Computed properties of MnCoFe2Pt4Pd2Ni2 (Pm)

This crystal was modelled from MnFe3PdNi (Pm; itself made from FePd by substitution) by making a 1 + 1 superlattice of Mn and Co (001) planes (on the ordered crystal's own axes), then replacing 66.7% of the Fe by Pt in an ordered pattern.

Our DFT code relaxed the cell in PBEsol, with our DFT code's soft PAW datasets, plane waves to 420 eV, Gaussian smearing of 0.1 eV. That geometry also served for the hybrid HSE06 (our DFT code).

Computing times, on virtual CPUs of a shared AMD EPYC server
Method | k-points | One run
PBEsol (our DFT code) | 12×7×3 | 2.9 min on 2 CPUs
r2SCAN (our DFT code) | 12×7×3 | 5.3 min on 2 CPUs
OFR2 (VASP) | 12×7×3 | not given
HSE06 (our DFT code) | 11×7×3 | 2.1 min on 16 CPUs
One run is the wall time to compute the 12-atom cell from scratch, at fixed geometry with those k-points, plus any analysis of its bands, orbitals and charges, which differs between methods.

The formation energy's elemental references include antiferromagnetic fcc Mn. HSE06 tends to make a metal's bands too wide and its moments too large, so a GGA is often nearer to measurement. Bulk MnCoFe2Pt4Pd2Ni2 was computed with parallel spins. At its relaxed geometry under PBEsol, the lower of two antiparallel starts ends within 15 meV per magnetic atom, so the true order is left open.

The crystal is monoclinic (Pm). Its primitive cell in fractional coordinates:
a, b, c = 2.687, 4.603, 12.834 Å; α, β, γ = 89.43°, 90°, 90°
Co 0.5 0.5213 0.0005
Mn 0.5 0.5054 0.5009
Fe 0 0.9797 0.0054
Fe 0 0.9901 0.5037
Pt 0 0.6687 0.3359
Pt 0 0.6699 0.8368
Pt 0 0.3346 0.1556
Pt 0 0.331 0.6595
Ni 0.5 0.8329 0.1603
Ni 0.5 0.8347 0.6625
Pd 0.5 0.1645 0.3369
Pd 0.5 0.1671 0.8419

Property | Method and value
Formation energy (eV/atom) | PBEsol gives −0.060
Spin moment per atom (μB) | PBEsol gives 1.16, HSE06 gives 1.41
Volume per atom (Å³) | PBEsol gives 13.23

It has no band gap in PBEsol. It has none in HSE06 either. Local-orbital PBEsol in the program CP2K has no result, as it didn't converge within the allowed steps.

At 0 K, the machine-learned potential MACE-MPA-0 finds no imaginary vibration at the zone centre. Its PBEsol energy of mixing from MnCoFe6Pd2Ni2 and MnCoPt6Pd2Ni2 in the Pm structure is −8 meV/atom.